Relaxed structures: Mg4Ir2GeSi

In Mg4Ir2GeSi, one Ge atom in 4 was replaced by Sb or Bi. All runs used one cell of 32 atoms, in which the atoms and the lattice relaxed.

Sb substituting for Ge in Mg4Ir2GeSi (P-6m2), 1 in 4, relaxed in r2SCAN:
{"group": "P-6m2", "cell": {"a": 8.518, "c": 8.748}, "sites": [["Ge", "3j", 0.5006, 0.0012, 0], ["Ir", "1d", "1/3", "2/3", 0.5], ["Ir", "1e", "2/3", "1/3", 0], ["Ir", "3j", 0.1719, 0.3439, 0], ["Ir", "3k", 0.3335, 0.1668, 0.5], ["Mg", "2h", "1/3", "2/3", 0.17], ["Mg", "2i", "2/3", "1/3", 0.3398], ["Mg", "6n", 0.1664, 0.3328, 0.335], ["Mg", "6n", 0.3431, 0.1716, 0.172], ["Sb", "1a", 0, 0, 0], ["Si", "1b", 0, 0, 0.5], ["Si", "3k", 0.0011, 0.5006, 0.5]]}

Sb substituting for Ge in Mg4Ir2GeSi (P-6m2), 1 in 4, relaxed in PBEsol:
{"group": "P-6m2", "cell": {"a": 8.511, "c": 8.696}, "sites": [["Ge", "3j", 0.5007, 0.0013, 0], ["Ir", "1d", "1/3", "2/3", 0.5], ["Ir", "1e", "2/3", "1/3", 0], ["Ir", "3j", 0.172, 0.344, 0], ["Ir", "3k", 0.3335, 0.1668, 0.5], ["Mg", "2h", "1/3", "2/3", 0.171], ["Mg", "2i", "2/3", "1/3", 0.3383], ["Mg", "6n", 0.1664, 0.3327, 0.3337], ["Mg", "6n", 0.3428, 0.1714, 0.1728], ["Sb", "1a", 0, 0, 0], ["Si", "1b", 0, 0, 0.5], ["Si", "3k", 0.0011, 0.5005, 0.5]]}

Bi substituting for Ge in Mg4Ir2GeSi (P-6m2), 1 in 4, relaxed in r2SCAN:
{"group": "P-6m2", "cell": {"a": 8.555, "c": 8.745}, "sites": [["Bi", "1a", 0, 0, 0], ["Ge", "3j", 0.5012, 0.0024, 0], ["Ir", "1d", "1/3", "2/3", 0.5], ["Ir", "1e", "2/3", "1/3", 0], ["Ir", "3j", 0.1758, 0.3517, 0], ["Ir", "3k", 0.3336, 0.1668, 0.5], ["Mg", "2h", "1/3", "2/3", 0.1709], ["Mg", "2i", "2/3", "1/3", 0.3418], ["Mg", "6n", 0.1664, 0.3328, 0.3349], ["Mg", "6n", 0.3469, 0.1734, 0.1737], ["Si", "1b", 0, 0, 0.5], ["Si", "3k", 0.0016, 0.5008, 0.5]]}

Bi substituting for Ge in Mg4Ir2GeSi (P-6m2), 1 in 4, relaxed in PBEsol:
{"group": "P-6m2", "cell": {"a": 8.549, "c": 8.693}, "sites": [["Bi", "1a", 0, 0, 0], ["Ge", "3j", 0.5013, 0.0026, 0], ["Ir", "1d", "1/3", "2/3", 0.5], ["Ir", "1e", "2/3", "1/3", 0], ["Ir", "3j", 0.1759, 0.3518, 0], ["Ir", "3k", 0.3336, 0.1668, 0.5], ["Mg", "2h", "1/3", "2/3", 0.172], ["Mg", "2i", "2/3", "1/3", 0.3402], ["Mg", "6n", 0.1663, 0.3327, 0.3337], ["Mg", "6n", 0.3464, 0.1732, 0.1743], ["Si", "1b", 0, 0, 0.5], ["Si", "3k", 0.0015, 0.5007, 0.5]]}
